Relaxed structures: CdSnAs2

The amount of Al in CdSnAs2 was varied, by putting it in place of one Cd atom in cells of 32 and 16 atoms. In each cell the atoms and the lattice relaxed.

Al substituting for Cd in CdSnAs2 (I-42d), 12.5% Al, relaxed in r2SCAN (VASP):
{"group": "I-4", "cell": {"a": 8.675, "c": 24.008}, "sites": [["Al", "2a", 0, 0, 0], ["As", "8g", 0.0003, 0.2456, 0.1895], ["As", "8g", 0.0024, 0.2521, 0.4368], ["As", "8g", 0.003, 0.2371, 0.9412], ["As", "8g", 0.0038, 0.7465, 0.6846], ["Cd", "2b", 0, 0, 0.5], ["Cd", "2c", 0, 0.5, 0.25], ["Cd", "2d", 0, 0.5, 0.75], ["Cd", "8g", 0.2464, 0.2471, 0.1241], ["Sn", "4e", 0, 0, 0.254], ["Sn", "4f", 0, 0.5, 0.0009], ["Sn", "8g", 0.2422, 0.7515, 0.1247]]}

Al substituting for Cd in CdSnAs2 (I-42d), 12.5% Al, relaxed in PBEsol (GPAW):
{"group": "I-4", "cell": {"a": 8.615, "c": 23.928}, "sites": [["Al", "2a", 0, 0, 0], ["As", "8g", 0.0001, 0.2493, 0.4367], ["As", "8g", 0.001, 0.7449, 0.6849], ["As", "8g", 0.0016, 0.2392, 0.9408], ["As", "8g", 0.0019, 0.2476, 0.1894], ["Cd", "2b", 0, 0, 0.5], ["Cd", "2c", 0, 0.5, 0.25], ["Cd", "2d", 0, 0.5, 0.75], ["Cd", "8g", 0.2461, 0.2467, 0.1241], ["Sn", "4e", 0, 0, 0.2538], ["Sn", "4f", 0, 0.5, 0.0018], ["Sn", "8g", 0.2435, 0.7508, 0.1249]]}

Al substituting for Cd in CdSnAs2 (I-42d), 25% Al, relaxed in r2SCAN (VASP):
16
Lattice="3.0356 3.0487 -6.0124 -3.0356 -3.0487 -6.0124 -6.1269 6.1531 0" pbc="T T T"
Al 0 0 -11.967
Sn -3.063 3.077 -12.003
As -1.437 1.405 -10.547
As -4.69 4.748 -10.547
As -4.567 1.508 -7.582
As -1.56 4.645 -7.582
As 1.598 1.61 -7.411
As -7.725 4.543 -7.411
Cd -3.063 3.077 -6.09
Sn 0 0 -5.984
As -1.538 1.537 -4.544
As -4.589 4.616 -4.544
Cd -3.026 -0.001 -2.999
Sn -0.003 2.983 -3.007
Sn -6.124 3.17 -3.007
Cd -3.101 6.154 -2.999

Al substituting for Cd in CdSnAs2 (I-42d), 25% Al, relaxed in PBEsol (GPAW):
16
Lattice="3.0184 3.0292 -6.0022 -3.0184 -3.0292 -6.0022 -6.0838 6.1054 0" pbc="T T T"
Al 0 0 -11.958
As -1.435 1.426 -10.528
As -4.649 4.68 -10.528
As -4.54 1.532 -7.561
As -1.544 4.573 -7.561
As 1.573 1.592 -7.414
As -7.657 4.513 -7.414
Cd -3.042 3.053 -6.062
Sn 0 0 -5.958
As -1.555 1.528 -4.53
As -4.529 4.577 -4.53
Cd -2.999 -0.008 -2.993
Sn -0.014 2.974 -3.002
Sn -6.07 3.131 -3.002
Cd -3.084 6.113 -2.993
Sn -3.042 3.053 -0.004
